Computed properties of Zr4Ti4CdAg3 (I4mm)

This crystal was derived from ZrTiAg (P4/nmm) by replacing 25% of the Ag by Cu in an ordered pattern, then replacing Cu by Cd.

Structure relaxed by r2SCAN in our DFT code. Relaxed separately: the hybrid HSE06 (our DFT code), PBEsol (VASP) and the machine-learned potential SevenNet-l3i5.

Computing times, on virtual CPUs of a shared AMD EPYC server
Method | k-points | One run
r2SCAN (our DFT code) | 6×6×6 | 1.7 min on 1 CPU
PBEsol (VASP) | 6×6×6 | not given
r2SCAN+SOC (our DFT code) | 6×6×6 | 3.2 min on 2 CPUs
HSE06 (our DFT code) | 6×6×6 | 76 s on 12 CPUs
SevenNet-l3i5 | n/a | under 1 s on 1 CPU
One run is the wall time to compute the 12-atom cell from scratch, at fixed geometry with those k-points, plus any analysis of its bands, orbitals and charges, which differs between methods.

HSE06 tends to make a metal's bands too wide and its moments too large, so a GGA is often nearer to measurement. The density of states is a broadened average over interpolated bands, and can be 20% or more from the value at the Fermi level itself.

Formation energy (eV/atom): r2SCAN gives −0.057, HSE06 gives −0.050, PBEsol gives −0.074, SevenNet-l3i5 gives −0.099
Volume per atom (Å³): r2SCAN gives 19.39, HSE06 gives 19.43, PBEsol gives 18.75, SevenNet-l3i5 gives 19.66
Bulk modulus (GPa): SevenNet-l3i5 gives 104
Density of states within 0.4 eV of E_F (states/eV per atom): r2SCAN gives 0.83, HSE06 gives 0.50, PBEsol gives 0.92

It has no band gap in r2SCAN, and the states at the Fermi level are mainly Ti d and Zr d. It has none in HSE06 either.

At 0 K, SevenNet-l3i5 finds no imaginary vibration in a supercell of 48 atoms.

The crystal is tetragonal (I4mm). Its primitive cell in extended XYZ format, in Å:
12
Lattice="-3.5035 3.5035 0 -3.5035 -3.5035 0 3.5035 0 9.4785" pbc="T T T"
Ti 1.752 0 8.893
Ti -1.752 0 8.873
Ti -3.504 -1.752 0.613
Ti -3.504 1.752 0.613
Zr -5.255 0 2.323
Zr -1.752 0 2.37
Zr 0 1.752 7.152
Zr 0 -1.752 7.152
Cd 1.752 0 5.416
Ag -1.752 0 5.51
Ag -3.504 -1.752 3.977
Ag -3.504 1.752 3.977